NaCrAs2O7 (P21)

The starting structure is that of LiInP2O7 (P21), with In replaced by Cr, P replaced by As, and Li replaced by Na.

Method
VASP relaxed the atoms and the lattice in PBE+U, with PBE PAW potentials (O, Na_pv, Cr_pv, As), a 520 eV cutoff, Gaussian smearing of 0.05 eV, U = 3.7 eV on Cr d and 5×3×3 k-points along the computed cell's own vectors. r2SCAN was run once at that geometry, with no U, from the same starting spins. Its potential for Cr has the 3p shell in the core. The spins are collinear and spin–orbit coupling is left out, so no moment has an orbital part. An atom's moment is the part within a sphere round it, so the atoms' moments needn't add up to the cell's. In a test, such moments on V to Ni lay typically 0.2 to 0.4 μB from measured ordered moments. In a test, a search of spin orders like the one below ended with antiparallel spins for three in four known antiferromagnets, and with parallel ones for seven in eight ferromagnets.

Computing times, on virtual CPUs of a shared Intel Xeon server
Method | k-points | Work | Runs | Total CPU time
PBE+U (VASP) | 5×3×3 | 1 cell of 22 atoms, relaxed | 3 | 51 min
r2SCAN (VASP) | 5×3×3 | 1 cell of 22 atoms, fixed geometry | 1 | 42 min
A total includes any relaxation, mostly from another method's geometry, and further runs for band edges, spin states, other properties or references, whose cells and meshes can differ.

The PBE+U formation energy is against the pure elements, each relaxed by the same method but with no U on Cr. It includes the fitted corrections of Wang et al. (2021) that the Materials Project uses: −0.687 eV for each O and −1.999 eV for each Cr. In a test on known compounds, such values lay typically 0.05 eV per atom from measured enthalpies, and over 0.18 in one case of ten. It doesn't show whether the crystal is stable against other compounds.

Structure
The crystal is monoclinic, P21 (No. 4), with a = 5.063 Å, b = 8.277 Å, c = 7.540 Å, β = 108.3°. These and the sites are of the conventional cell, and the computed one has 22 atoms.

Element | Site | Position | Spin moment in PBE+U (μB) | Spin moment in r2SCAN (μB)
O | 2a | 0.1549, 0.7131, 0.4491 | −0.01 | 0.00
O | 2a | 0.2688, 0.3742, 0.5102 | −0.01 | −0.01
O | 2a | 0.4140, 0.1243, 0.2703 | 0.01 | 0.01
O | 2a | 0.0825, 0.4466, 0.8349 | −0.01 | −0.01
O | 2a | 0.1204, 0.0804, 0.8961 | −0.01 | 0.00
O | 2a | 0.3959, 0.8130, 0.0887 | 0.00 | 0.00
O | 2a | 0.3933, 0.0574, 0.6415 | −0.01 | 0.00
Na | 2a | 0.7855, 0.3256, 0.2603 | 0.00 | 0.00
Cr | 2a | 0.2254, 0.2508, 0.7341 | 2.93 | 2.87
As | 2a | 0.6060, 0.0626, 0.5069 | 0.01 | 0.01
As | 2a | 0.2079, 0.9817, 0.1042 | 0.01 | 0.01

Results
Net spin moment of the 22-atom cell: PBE+U gives 6.00 μB, r2SCAN gives 6.00 μB
Formation energy: PBE+U gives −1.953 eV/atom
Volume: PBE+U gives 13.63 Å³ per atom

In PBE+U the state given has parallel spins, and a gap at the computed k-points. Its spins started with sizes of 4 μB on Cr. The crystal was first relaxed from a start with parallel spins, and one other pattern of signs was then tried at that geometry. The first state is the one given. The other had antiparallel spins that cancel, and lay within 1 meV per atom of Cr of it, above or below. So small a difference leaves the true order open. The relaxation kept the symmetry of the atoms and their starting spins. Any distortions of under 0.02 Å were then averaged out.